Relaxed structures: Pb4CGe3

Biaxial strain was applied to Pb4CGe3 in the (001) plane. Positive strain is tensile. Indices refer to the conventional cell of the ordered crystal (P-4m2). The atoms and the rest of the lattice relaxed, so that the only stress is the imposed one.

Pb4CGe3 (P-4m2), relaxed in vdW-DF3-opt2 (Quantum ESPRESSO):
{"group": "P-4m2", "cell": {"a": 4.287, "c": 12.37}, "sites": [["C", "1d", 0, 0, 0.5], ["Ge", "1a", 0, 0, 0], ["Ge", "2f", 0.5, 0.5, 0.2683], ["Pb", "2g", 0, 0.5, 0.1356], ["Pb", "2g", 0, 0.5, 0.5951]]}

Pb4CGe3 (P-4m2), relaxed in HSEsol (our DFT code):
{"group": "P-4m2", "cell": {"a": 4.227, "c": 12.17}, "sites": [["C", "1d", 0, 0, 0.5], ["Ge", "1a", 0, 0, 0], ["Ge", "2f", 0.5, 0.5, 0.2683], ["Pb", "2g", 0, 0.5, 0.1356], ["Pb", "2g", 0, 0.5, 0.5952]]}

Pb4CGe3 (P-4m2), relaxed in rev-vdW-DF2 (CP2K):
{"group": "P-4m2", "cell": {"a": 4.347, "c": 12.549}, "sites": [["C", "1d", 0, 0, 0.5], ["Ge", "1a", 0, 0, 0], ["Ge", "2f", 0.5, 0.5, 0.2682], ["Pb", "2g", 0, 0.5, 0.1358], ["Pb", "2g", 0, 0.5, 0.5955]]}

Pb4CGe3 (P-4m2), -3% biaxial strain in the (001) plane, relaxed in r2SCAN (our DFT code):
{"group": "P-4m2", "cell": {"a": 4.163, "c": 12.745}, "sites": [["C", "1d", 0, 0, 0.5], ["Ge", "1a", 0, 0, 0], ["Ge", "2f", 0.5, 0.5, 0.2672], ["Pb", "2g", 0, 0.5, 0.1351], ["Pb", "2g", 0, 0.5, 0.5963]]}

Pb4CGe3 (P-4m2), -3% biaxial strain in the (001) plane, relaxed in PBEsol (our DFT code):
{"group": "P-4m2", "cell": {"a": 4.136, "c": 12.78}, "sites": [["C", "1d", 0, 0, 0.5], ["Ge", "1a", 0, 0, 0], ["Ge", "2f", 0.5, 0.5, 0.2679], ["Pb", "2g", 0, 0.5, 0.1356], ["Pb", "2g", 0, 0.5, 0.5951]]}

Pb4CGe3 (P-4m2), -3% biaxial strain in the (001) plane, relaxed in vdW-DF3-opt2 (Quantum ESPRESSO):
{"group": "P-4m2", "cell": {"a": 4.159, "c": 12.826}, "sites": [["C", "1d", 0, 0, 0.5], ["Ge", "1a", 0, 0, 0], ["Ge", "2f", 0.5, 0.5, 0.2675], ["Pb", "2g", 0, 0.5, 0.1353], ["Pb", "2g", 0, 0.5, 0.5957]]}

Pb4CGe3 (P-4m2), -3% biaxial strain in the (001) plane, relaxed in HSE06 (our DFT code):
{"group": "P-4m2", "cell": {"a": 4.144, "c": 12.699}, "sites": [["C", "1d", 0, 0, 0.5], ["Ge", "1a", 0, 0, 0], ["Ge", "2f", 0.5, 0.5, 0.2674], ["Pb", "2g", 0, 0.5, 0.1353], ["Pb", "2g", 0, 0.5, 0.5957]]}

Pb4CGe3 (P-4m2), -3% biaxial strain in the (001) plane, relaxed in HSEsol (our DFT code):
{"group": "P-4m2", "cell": {"a": 4.1, "c": 12.559}, "sites": [["C", "1d", 0, 0, 0.5], ["Ge", "1a", 0, 0, 0], ["Ge", "2f", 0.5, 0.5, 0.2676], ["Pb", "2g", 0, 0.5, 0.1353], ["Pb", "2g", 0, 0.5, 0.5957]]}

Pb4CGe3 (P-4m2), -3% biaxial strain in the (001) plane, relaxed in rev-vdW-DF2 (CP2K):
{"group": "P-4m2", "cell": {"a": 4.217, "c": 12.993}, "sites": [["C", "1d", 0, 0, 0.5], ["Ge", "1a", 0, 0, 0], ["Ge", "2f", 0.5, 0.5, 0.2674], ["Pb", "2g", 0, 0.5, 0.1356], ["Pb", "2g", 0, 0.5, 0.596]]}

Pb4CGe3 (P-4m2), -1.5% biaxial strain in the (001) plane, relaxed in r2SCAN (our DFT code):
{"group": "P-4m2", "cell": {"a": 4.228, "c": 12.521}, "sites": [["C", "1d", 0, 0, 0.5], ["Ge", "1a", 0, 0, 0], ["Ge", "2f", 0.5, 0.5, 0.2677], ["Pb", "2g", 0, 0.5, 0.1352], ["Pb", "2g", 0, 0.5, 0.5962]]}

Pb4CGe3 (P-4m2), -1.5% biaxial strain in the (001) plane, relaxed in PBEsol (our DFT code):
{"group": "P-4m2", "cell": {"a": 4.2, "c": 12.555}, "sites": [["C", "1d", 0, 0, 0.5], ["Ge", "1a", 0, 0, 0], ["Ge", "2f", 0.5, 0.5, 0.2683], ["Pb", "2g", 0, 0.5, 0.1357], ["Pb", "2g", 0, 0.5, 0.5947]]}

Pb4CGe3 (P-4m2), -1.5% biaxial strain in the (001) plane, relaxed in vdW-DF3-opt2 (Quantum ESPRESSO):
{"group": "P-4m2", "cell": {"a": 4.223, "c": 12.602}, "sites": [["C", "1d", 0, 0, 0.5], ["Ge", "1a", 0, 0, 0], ["Ge", "2f", 0.5, 0.5, 0.2679], ["Pb", "2g", 0, 0.5, 0.1354], ["Pb", "2g", 0, 0.5, 0.5955]]}

Pb4CGe3 (P-4m2), -1.5% biaxial strain in the (001) plane, relaxed in HSE06 (our DFT code):
{"group": "P-4m2", "cell": {"a": 4.208, "c": 12.5}, "sites": [["C", "1d", 0, 0, 0.5], ["Ge", "1a", 0, 0, 0], ["Ge", "2f", 0.5, 0.5, 0.2677], ["Pb", "2g", 0, 0.5, 0.1354], ["Pb", "2g", 0, 0.5, 0.5957]]}

Pb4CGe3 (P-4m2), -1.5% biaxial strain in the (001) plane, relaxed in HSEsol (our DFT code):
{"group": "P-4m2", "cell": {"a": 4.163, "c": 12.358}, "sites": [["C", "1d", 0, 0, 0.5], ["Ge", "1a", 0, 0, 0], ["Ge", "2f", 0.5, 0.5, 0.2679], ["Pb", "2g", 0, 0.5, 0.1354], ["Pb", "2g", 0, 0.5, 0.5956]]}

Pb4CGe3 (P-4m2), -1.5% biaxial strain in the (001) plane, relaxed in rev-vdW-DF2 (CP2K):
{"group": "P-4m2", "cell": {"a": 4.282, "c": 12.769}, "sites": [["C", "1d", 0, 0, 0.5], ["Ge", "1a", 0, 0, 0], ["Ge", "2f", 0.5, 0.5, 0.2678], ["Pb", "2g", 0, 0.5, 0.1357], ["Pb", "2g", 0, 0.5, 0.5958]]}

Pb4CGe3 (P-4m2), +1.5% biaxial strain in the (001) plane, relaxed in r2SCAN (our DFT code):
{"group": "P-4m2", "cell": {"a": 4.356, "c": 12.105}, "sites": [["C", "1d", 0, 0, 0.5], ["Ge", "1a", 0, 0, 0], ["Ge", "2f", 0.5, 0.5, 0.2687], ["Pb", "2g", 0, 0.5, 0.1356], ["Pb", "2g", 0, 0.5, 0.5954]]}

Pb4CGe3 (P-4m2), +1.5% biaxial strain in the (001) plane, relaxed in PBEsol (our DFT code):
{"group": "P-4m2", "cell": {"a": 4.328, "c": 12.097}, "sites": [["C", "1d", 0, 0, 0.5], ["Ge", "1a", 0, 0, 0], ["Ge", "2f", 0.5, 0.5, 0.2694], ["Pb", "2g", 0, 0.5, 0.1361], ["Pb", "2g", 0, 0.5, 0.5938]]}

Pb4CGe3 (P-4m2), +1.5% biaxial strain in the (001) plane, relaxed in vdW-DF3-opt2 (Quantum ESPRESSO):
{"group": "P-4m2", "cell": {"a": 4.351, "c": 12.151}, "sites": [["C", "1d", 0, 0, 0.5], ["Ge", "1a", 0, 0, 0], ["Ge", "2f", 0.5, 0.5, 0.2689], ["Pb", "2g", 0, 0.5, 0.1359], ["Pb", "2g", 0, 0.5, 0.5947]]}

Pb4CGe3 (P-4m2), +1.5% biaxial strain in the (001) plane, relaxed in HSE06 (our DFT code):
{"group": "P-4m2", "cell": {"a": 4.336, "c": 12.121}, "sites": [["C", "1d", 0, 0, 0.5], ["Ge", "1a", 0, 0, 0], ["Ge", "2f", 0.5, 0.5, 0.2685], ["Pb", "2g", 0, 0.5, 0.1357], ["Pb", "2g", 0, 0.5, 0.595]]}

Pb4CGe3 (P-4m2), +1.5% biaxial strain in the (001) plane, relaxed in HSEsol (our DFT code):
{"group": "P-4m2", "cell": {"a": 4.29, "c": 11.971}, "sites": [["C", "1d", 0, 0, 0.5], ["Ge", "1a", 0, 0, 0], ["Ge", "2f", 0.5, 0.5, 0.2688], ["Pb", "2g", 0, 0.5, 0.1358], ["Pb", "2g", 0, 0.5, 0.5948]]}

Pb4CGe3 (P-4m2), +1.5% biaxial strain in the (001) plane, relaxed in rev-vdW-DF2 (CP2K):
{"group": "P-4m2", "cell": {"a": 4.413, "c": 12.336}, "sites": [["C", "1d", 0, 0, 0.5], ["Ge", "1a", 0, 0, 0], ["Ge", "2f", 0.5, 0.5, 0.2688], ["Pb", "2g", 0, 0.5, 0.136], ["Pb", "2g", 0, 0.5, 0.5951]]}

Pb4CGe3 (P-4m2), +3% biaxial strain in the (001) plane, relaxed in r2SCAN (our DFT code):
{"group": "P-4m2", "cell": {"a": 4.421, "c": 11.9}, "sites": [["C", "1d", 0, 0, 0.5], ["Ge", "1a", 0, 0, 0], ["Ge", "2f", 0.5, 0.5, 0.2692], ["Pb", "2g", 0, 0.5, 0.1358], ["Pb", "2g", 0, 0.5, 0.595]]}

Pb4CGe3 (P-4m2), +3% biaxial strain in the (001) plane, relaxed in PBEsol (our DFT code):
{"group": "P-4m2", "cell": {"a": 4.392, "c": 11.875}, "sites": [["C", "1d", 0, 0, 0.5], ["Ge", "1a", 0, 0, 0], ["Ge", "2f", 0.5, 0.5, 0.2701], ["Pb", "2g", 0, 0.5, 0.1364], ["Pb", "2g", 0, 0.5, 0.5932]]}

Pb4CGe3 (P-4m2), +3% biaxial strain in the (001) plane, relaxed in vdW-DF3-opt2 (Quantum ESPRESSO):
{"group": "P-4m2", "cell": {"a": 4.416, "c": 11.932}, "sites": [["C", "1d", 0, 0, 0.5], ["Ge", "1a", 0, 0, 0], ["Ge", "2f", 0.5, 0.5, 0.2695], ["Pb", "2g", 0, 0.5, 0.1361], ["Pb", "2g", 0, 0.5, 0.5942]]}

Pb4CGe3 (P-4m2), +3% biaxial strain in the (001) plane, relaxed in HSE06 (our DFT code):
{"group": "P-4m2", "cell": {"a": 4.4, "c": 11.918}, "sites": [["C", "1d", 0, 0, 0.5], ["Ge", "1a", 0, 0, 0], ["Ge", "2f", 0.5, 0.5, 0.2692], ["Pb", "2g", 0, 0.5, 0.1359], ["Pb", "2g", 0, 0.5, 0.5947]]}

Pb4CGe3 (P-4m2), +3% biaxial strain in the (001) plane, relaxed in HSEsol (our DFT code):
{"group": "P-4m2", "cell": {"a": 4.353, "c": 11.762}, "sites": [["C", "1d", 0, 0, 0.5], ["Ge", "1a", 0, 0, 0], ["Ge", "2f", 0.5, 0.5, 0.2695], ["Pb", "2g", 0, 0.5, 0.136], ["Pb", "2g", 0, 0.5, 0.5945]]}

Pb4CGe3 (P-4m2), +3% biaxial strain in the (001) plane, relaxed in rev-vdW-DF2 (CP2K):
{"group": "P-4m2", "cell": {"a": 4.478, "c": 12.125}, "sites": [["C", "1d", 0, 0, 0.5], ["Ge", "1a", 0, 0, 0], ["Ge", "2f", 0.5, 0.5, 0.2694], ["Pb", "2g", 0, 0.5, 0.1362], ["Pb", "2g", 0, 0.5, 0.5945]]}

Pb4CGe3 (P-4m2), +3% biaxial strain in the (001) plane, other dimensions held, relaxed in r2SCAN (our DFT code):
{"group": "P-4m2", "cell": {"a": 4.421, "c": 12.313}, "sites": [["C", "1d", 0, 0, 0.5], ["Ge", "1a", 0, 0, 0], ["Ge", "2f", 0.5, 0.5, 0.2683], ["Pb", "2g", 0, 0.5, 0.1355], ["Pb", "2g", 0, 0.5, 0.5957]]}

Pb4CGe3 (P-4m2), +3% biaxial strain in the (001) plane, other dimensions held, relaxed in PBEsol (our DFT code):
{"group": "P-4m2", "cell": {"a": 4.392, "c": 12.32}, "sites": [["C", "1d", 0, 0, 0.5], ["Ge", "1a", 0, 0, 0], ["Ge", "2f", 0.5, 0.5, 0.269], ["Pb", "2g", 0, 0.5, 0.1361], ["Pb", "2g", 0, 0.5, 0.594]]}

Pb4CGe3 (P-4m2), +3% biaxial strain in the (001) plane, other dimensions held, relaxed in vdW-DF3-opt2 (Quantum ESPRESSO):
{"group": "P-4m2", "cell": {"a": 4.416, "c": 12.37}, "sites": [["C", "1d", 0, 0, 0.5], ["Ge", "1a", 0, 0, 0], ["Ge", "2f", 0.5, 0.5, 0.2685], ["Pb", "2g", 0, 0.5, 0.1358], ["Pb", "2g", 0, 0.5, 0.5949]]}

Pb4CGe3 (P-4m2), +3% biaxial strain in the (001) plane, other dimensions held, relaxed in HSE06 (our DFT code):
{"group": "P-4m2", "cell": {"a": 4.4, "c": 12.313}, "sites": [["C", "1d", 0, 0, 0.5], ["Ge", "1a", 0, 0, 0], ["Ge", "2f", 0.5, 0.5, 0.2681], ["Pb", "2g", 0, 0.5, 0.1356], ["Pb", "2g", 0, 0.5, 0.5954]]}

Pb4CGe3 (P-4m2), +3% biaxial strain in the (001) plane, other dimensions held, relaxed in HSEsol (our DFT code):
{"group": "P-4m2", "cell": {"a": 4.353, "c": 12.172}, "sites": [["C", "1d", 0, 0, 0.5], ["Ge", "1a", 0, 0, 0], ["Ge", "2f", 0.5, 0.5, 0.2684], ["Pb", "2g", 0, 0.5, 0.1357], ["Pb", "2g", 0, 0.5, 0.5952]]}

Pb4CGe3 (P-4m2), +3% biaxial strain in the (001) plane, other dimensions held, relaxed in rev-vdW-DF2 (CP2K):
{"group": "P-4m2", "cell": {"a": 4.478, "c": 12.549}, "sites": [["C", "1d", 0, 0, 0.5], ["Ge", "1a", 0, 0, 0], ["Ge", "2f", 0.5, 0.5, 0.2686], ["Pb", "2g", 0, 0.5, 0.1361], ["Pb", "2g", 0, 0.5, 0.5949]]}
